Relaxed structures: CdZn3O4

The amount of Al in CdZn3O4 was varied, by putting it in place of one Zn atom (site 2 of 2) in cells of 32 and 16 atoms. In each cell the atoms and the lattice relaxed.

CdZn3O4 (R-3m), relaxed in r2SCAN+D3(BJ)-ATM:
{"group": "R-3m", "cell": {"a": 3.078, "c": 30.476}, "sites": [["Cd", "3b", 0, 0, 0.5], ["O", "6c", 0, 0, 0.118], ["O", "6c", 0, 0, 0.3729], ["Zn", "3a", 0, 0, 0], ["Zn", "6c", 0, 0, 0.2541]]}

Al substituting for Zn (site 2 of 2) in CdZn3O4 (R-3m), 8.33% Al, relaxed in r2SCAN:
{"group": "R3m", "cell": {"a": 6.153, "c": 30.758}, "sites": [["Al", "3a", 0, 0, 0.2546], ["Cd", "3a", 0, 0, 0.5005], ["Cd", "9b", 0.0004, 0.5002, 0.4997], ["O", "3a", 0, 0, 0.1167], ["O", "3a", 0, 0, 0.3731], ["O", "3a", 0, 0, 0.6263], ["O", "3a", 0, 0, 0.8835], ["O", "9b", 0.0261, 0.5131, 0.8858], ["O", "9b", 0.167, 0.3339, 0.4507], ["O", "9b", 0.168, 0.336, 0.7043], ["O", "9b", 0.1795, 0.359, 0.958], ["Zn", "3a", 0, 0, 0.0013], ["Zn", "3a", 0, 0, 0.7462], ["Zn", "9b", 0.0005, 0.5002, 0.254], ["Zn", "9b", 0.1671, 0.3342, 0.3337], ["Zn", "9b", 0.1673, 0.3347, 0.0796]]}

Al substituting for Zn (site 2 of 2) in CdZn3O4 (R-3m), 8.33% Al, relaxed in PBEsol:
{"group": "R3m", "cell": {"a": 6.146, "c": 30.705}, "sites": [["Al", "3a", 0, 0, 0.2546], ["Cd", "3a", 0, 0, 0.5006], ["Cd", "9b", 0.0005, 0.5003, 0.4997], ["O", "3a", 0, 0, 0.1166], ["O", "3a", 0, 0, 0.3732], ["O", "3a", 0, 0, 0.6262], ["O", "3a", 0, 0, 0.8835], ["O", "9b", 0.0251, 0.5125, 0.8857], ["O", "9b", 0.1669, 0.3338, 0.4507], ["O", "9b", 0.168, 0.3359, 0.7044], ["O", "9b", 0.1793, 0.3586, 0.9581], ["Zn", "3a", 0, 0, 0.0011], ["Zn", "3a", 0, 0, 0.7462], ["Zn", "9b", 0.0005, 0.5002, 0.254], ["Zn", "9b", 0.1672, 0.3343, 0.3338], ["Zn", "9b", 0.1673, 0.3345, 0.0796]]}

Al substituting for Zn (site 2 of 2) in CdZn3O4 (R-3m), 8.33% Al, relaxed in r2SCAN+D3(BJ)-ATM:
{"group": "R3m", "cell": {"a": 6.137, "c": 30.688}, "sites": [["Al", "3a", 0, 0, 0.7453], ["Cd", "3a", 0, 0, 0.4994], ["Cd", "9b", 0.1669, 0.3338, 0.8336], ["O", "3a", 0, 0, 0.1165], ["O", "3a", 0, 0, 0.3737], ["O", "3a", 0, 0, 0.6269], ["O", "3a", 0, 0, 0.8833], ["O", "9b", 0.0005, 0.5002, 0.8827], ["O", "9b", 0.0027, 0.5014, 0.629], ["O", "9b", 0.0253, 0.5127, 0.3752], ["O", "9b", 0.1797, 0.3594, 0.4475], ["Zn", "3a", 0, 0, 0.2539], ["Zn", "3a", 0, 0, 0.9989], ["Zn", "9b", 0.0009, 0.5005, 0.9996], ["Zn", "9b", 0.0012, 0.5006, 0.2538], ["Zn", "9b", 0.1669, 0.3339, 0.0793]]}

Al substituting for Zn (site 2 of 2) in CdZn3O4 (R-3m), 16.7% Al, spin-polarized, relaxed in r2SCAN:
16
Lattice="-1.5079 -2.6117 0 3.0158 0 0 -1.5079 -0.8706 22.1937" pbc="T T T"
O 1.508 -0.871 0.879
Zn 0 -1.741 2.155
O -1.508 -2.612 3.314
Cd 1.508 -0.871 4.922
O 0 -1.741 8.254
Al -1.508 -2.612 8.918
O 1.508 -0.871 10.193
Zn 0 -1.741 11.498
O -1.508 -2.612 12.673
Zn 1.508 -0.871 13.967
O 0 -1.741 15.121
Cd -1.508 -2.612 16.684
O 1.508 -0.871 18.167
Zn 0 -1.741 19.413
O -1.508 -2.612 20.606
Zn 1.508 -0.871 21.881

Al substituting for Zn (site 2 of 2) in CdZn3O4 (R-3m), 16.7% Al, spin-polarized, relaxed in PBEsol:
16
Lattice="-1.5062 -2.6088 0 3.0124 0 0 -1.5062 -0.8696 22.1784" pbc="T T T"
O 1.506 -0.87 0.882
Zn 0 -1.739 2.156
O -1.506 -2.609 3.311
Cd 1.506 -0.87 4.917
O 0 -1.739 8.238
Al -1.506 -2.609 8.913
O 1.506 -0.87 10.186
Zn 0 -1.739 11.489
O -1.506 -2.609 12.664
Zn 1.506 -0.87 13.958
O 0 -1.739 15.11
Cd -1.506 -2.609 16.673
O 1.506 -0.87 18.159
Zn 0 -1.739 19.399
O -1.506 -2.609 20.595
Zn 1.506 -0.87 21.867

Al substituting for Zn (site 2 of 2) in CdZn3O4 (R-3m), 16.7% Al, spin-polarized, relaxed in r2SCAN+D3(BJ)-ATM:
16
Lattice="-1.5042 -2.6054 0 3.0084 0 0 -1.5042 -0.8685 22.0397" pbc="T T T"
O 1.504 -0.868 0.899
Zn 0 -1.737 2.177
O -1.504 -2.605 3.33
Cd 1.504 -0.868 4.939
O 0 -1.737 8.148
Al -1.504 -2.605 8.817
O 1.504 -0.868 10.084
Zn 0 -1.737 11.392
O -1.504 -2.605 12.559
Zn 1.504 -0.868 13.855
O 0 -1.737 15.003
Cd -1.504 -2.605 16.567
O 1.504 -0.868 18.044
Zn 0 -1.737 19.291
O -1.504 -2.605 20.478
Zn 1.504 -0.868 21.754
